Relaxed structures: WPdGe

In WPdGe, every Pd atom was replaced by Co or Pt. Each began in the structure of WPdGe, and the atoms and the lattice relaxed within its symmetry.

WCoGe (P-62m), spin-polarized, relaxed in PBE (GPAW):
{"group": "P-62m", "cell": {"a": 6.05, "c": 3.868}, "sites": [["Co", "3g", 0, 0.244, 0.5], ["Ge", "1a", 0, 0, 0], ["Ge", "2d", "1/3", "2/3", 0.5], ["W", "3f", 0, 0.573, 0]]}

WCoGe (P-62m), held on the lattice of WPdGe, spin-polarized, relaxed in PBE (GPAW):
{"group": "P-62m", "cell": {"a": 6.329, "c": 4.0}, "sites": [["Co", "3g", 0, 0.246, 0.5], ["Ge", "1a", 0, 0, 0], ["Ge", "2d", "1/3", "2/3", 0.5], ["W", "3f", 0, 0.5737, 0]]}
